Relaxed structures: TiAl

Biaxial strain was applied to TiAl in the (100) plane. Positive strain is tensile. Indices refer to the conventional cell of the ordered crystal (P4/mmm). On the cubic axes of the simpler crystal in which Al and Ti aren't told apart, (100) is of the type {110}. The atoms and the rest of the lattice relaxed, so that the only stress is the imposed one.

TiAl (P4/mmm), -2.4% biaxial strain in the (100) plane, relaxed in PBEsol (VASP):
{"group": "Pmmm", "cell": {"a": 2.726, "b": 2.854, "c": 3.944}, "sites": [["Al", "1a", 0, 0, 0], ["Ti", "1h", 0.5, 0.5, 0.5]]}

TiAl (P4/mmm), -2.4% biaxial strain in the (100) plane, relaxed in PBE (GPAW):
{"group": "Pmmm", "cell": {"a": 2.755, "b": 2.882, "c": 3.978}, "sites": [["Al", "1a", 0, 0, 0], ["Ti", "1h", 0.5, 0.5, 0.5]]}

TiAl (P4/mmm), -2.4% biaxial strain in the (100) plane, relaxed in LDA (CP2K):
{"group": "Pmmm", "cell": {"a": 2.69, "b": 2.819, "c": 3.907}, "sites": [["Al", "1a", 0, 0, 0], ["Ti", "1h", 0.5, 0.5, 0.5]]}

TiAl (P4/mmm), -1.2% biaxial strain in the (100) plane, relaxed in PBEsol (VASP):
{"group": "Pmmm", "cell": {"a": 2.76, "b": 2.819, "c": 3.992}, "sites": [["Al", "1a", 0, 0, 0], ["Ti", "1h", 0.5, 0.5, 0.5]]}

TiAl (P4/mmm), -1.2% biaxial strain in the (100) plane, relaxed in PBE (GPAW):
{"group": "Pmmm", "cell": {"a": 2.789, "b": 2.851, "c": 4.027}, "sites": [["Al", "1a", 0, 0, 0], ["Ti", "1h", 0.5, 0.5, 0.5]]}

TiAl (P4/mmm), -1.2% biaxial strain in the (100) plane, relaxed in LDA (CP2K):
{"group": "Pmmm", "cell": {"a": 2.723, "b": 2.785, "c": 3.955}, "sites": [["Al", "1a", 0, 0, 0], ["Ti", "1h", 0.5, 0.5, 0.5]]}

TiAl (P4/mmm), +1.2% biaxial strain in the (100) plane, relaxed in PBEsol (VASP):
{"group": "Pmmm", "cell": {"a": 2.771, "b": 2.827, "c": 4.089}, "sites": [["Al", "1a", 0, 0, 0], ["Ti", "1h", 0.5, 0.5, 0.5]]}

TiAl (P4/mmm), +1.2% biaxial strain in the (100) plane, relaxed in PBE (GPAW):
{"group": "Pmmm", "cell": {"a": 2.799, "b": 2.857, "c": 4.125}, "sites": [["Al", "1a", 0, 0, 0], ["Ti", "1h", 0.5, 0.5, 0.5]]}

TiAl (P4/mmm), +1.2% biaxial strain in the (100) plane, relaxed in LDA (CP2K):
{"group": "Pmmm", "cell": {"a": 2.731, "b": 2.789, "c": 4.052}, "sites": [["Al", "1a", 0, 0, 0], ["Ti", "1h", 0.5, 0.5, 0.5]]}

TiAl (P4/mmm), +2.4% biaxial strain in the (100) plane, relaxed in PBEsol (VASP):
{"group": "Pmmm", "cell": {"a": 2.749, "b": 2.86, "c": 4.138}, "sites": [["Al", "1a", 0, 0, 0], ["Ti", "1h", 0.5, 0.5, 0.5]]}

TiAl (P4/mmm), +2.4% biaxial strain in the (100) plane, relaxed in PBE (GPAW):
{"group": "Pmmm", "cell": {"a": 2.778, "b": 2.891, "c": 4.174}, "sites": [["Al", "1a", 0, 0, 0], ["Ti", "1h", 0.5, 0.5, 0.5]]}

TiAl (P4/mmm), +2.4% biaxial strain in the (100) plane, relaxed in r2SCAN (VASP):
{"group": "Pmmm", "cell": {"a": 2.769, "b": 2.878, "c": 4.164}, "sites": [["Al", "1a", 0, 0, 0], ["Ti", "1h", 0.5, 0.5, 0.5]]}

TiAl (P4/mmm), +2.4% biaxial strain in the (100) plane, relaxed in LDA (CP2K):
{"group": "Pmmm", "cell": {"a": 2.708, "b": 2.823, "c": 4.1}, "sites": [["Al", "1a", 0, 0, 0], ["Ti", "1h", 0.5, 0.5, 0.5]]}

TiAl (P4/mmm), +2.4% biaxial strain in the (100) plane, other dimensions held, relaxed in PBEsol (VASP):
{"group": "Pmmm", "cell": {"a": 2.793, "b": 2.86, "c": 4.138}, "sites": [["Al", "1a", 0, 0, 0], ["Ti", "1h", 0.5, 0.5, 0.5]]}

TiAl (P4/mmm), +2.4% biaxial strain in the (100) plane, other dimensions held, relaxed in PBE (GPAW):
{"group": "Pmmm", "cell": {"a": 2.823, "b": 2.891, "c": 4.174}, "sites": [["Al", "1a", 0, 0, 0], ["Ti", "1h", 0.5, 0.5, 0.5]]}

TiAl (P4/mmm), +2.4% biaxial strain in the (100) plane, other dimensions held, relaxed in LDA (CP2K):
{"group": "Pmmm", "cell": {"a": 2.756, "b": 2.823, "c": 4.1}, "sites": [["Al", "1a", 0, 0, 0], ["Ti", "1h", 0.5, 0.5, 0.5]]}
